Relaxed structures: Ba2HfZrO6

One point defect at a time was put into Ba2HfZrO6: O vacancy (next to 2 Zr); O vacancy (next to 1 Hf and 1 Zr); Ba vacancy. The perfect cell has 30 atoms. Its lattice was held, and the atoms relaxed.

A neutral O vacancy (next to 2 Zr) in Ba2HfZrO6 (P4/mmm), 30-atom cell, relaxed in PBE (Quantum ESPRESSO):
{"group": "C2/m", "cell": {"a": 11.936, "b": 8.441, "c": 9.437, "beta": 108.44}, "sites": [["Ba", "4f", 0.25, 0.25, 0.5], ["Ba", "8j", 0.0823, 0.2482, 0.8338], ["Hf", "2c", 0, 0, 0.5], ["Hf", "4i", 0.1661, 0.5, 0.1666], ["O", "2b", 0, 0.5, 0], ["O", "4h", 0, 0.249, 0.5], ["O", "4i", 0.0794, 0, 0.3294], ["O", "4i", 0.0817, 0.5, 0.3308], ["O", "4i", 0.1687, 0, 0.6639], ["O", "4i", 0.169, 0.5, 0.6616], ["O", "4i", 0.2471, 0, 0.9976], ["O", "8j", 0.1645, 0.2497, 0.1643], ["Zr", "2d", 0, 0.5, 0.5], ["Zr", "4i", 0.1686, 0, 0.1677]]}

A neutral O vacancy (next to 1 Hf and 1 Zr) in Ba2HfZrO6 (P4/mmm), 30-atom cell, relaxed in PBE (Quantum ESPRESSO):
29
Lattice="5.9685 0 4.2198 0 5.9685 4.2198 -5.9685 -5.9685 4.2198" pbc="T T T"
O -1.505 -1.505 2.092
Zr -0.006 -0.006 2.114
O 1.494 1.494 2.188
O -5.964 -5.964 4.222
O -2.979 -2.979 4.23
Ba -0.009 -2.964 4.237
Ba -2.964 -0.009 4.237
O -0.047 -0.047 4.231
Ba 2.991 -0.002 4.219
Ba -0.002 2.991 4.219
O -1.487 -4.45 6.329
Hf -3.003 -3.003 6.328
O -4.45 -1.487 6.329
O 1.474 -1.508 6.33
Zr 0.026 0.026 6.334
O -1.508 1.474 6.33
O 1.505 1.505 6.251
O 4.474 1.498 6.33
Hf 2.994 2.994 6.327
O 1.498 4.474 6.33
O 4.479 4.479 6.349
Ba -0.014 -2.975 8.424
O -2.945 -2.945 8.43
Ba -2.975 -0.014 8.424
O -0.021 -0.021 8.425
O 2.979 2.979 8.437
O 1.496 1.496 10.544
Hf 2.98 2.98 10.548
Zr 0.005 0.005 10.55
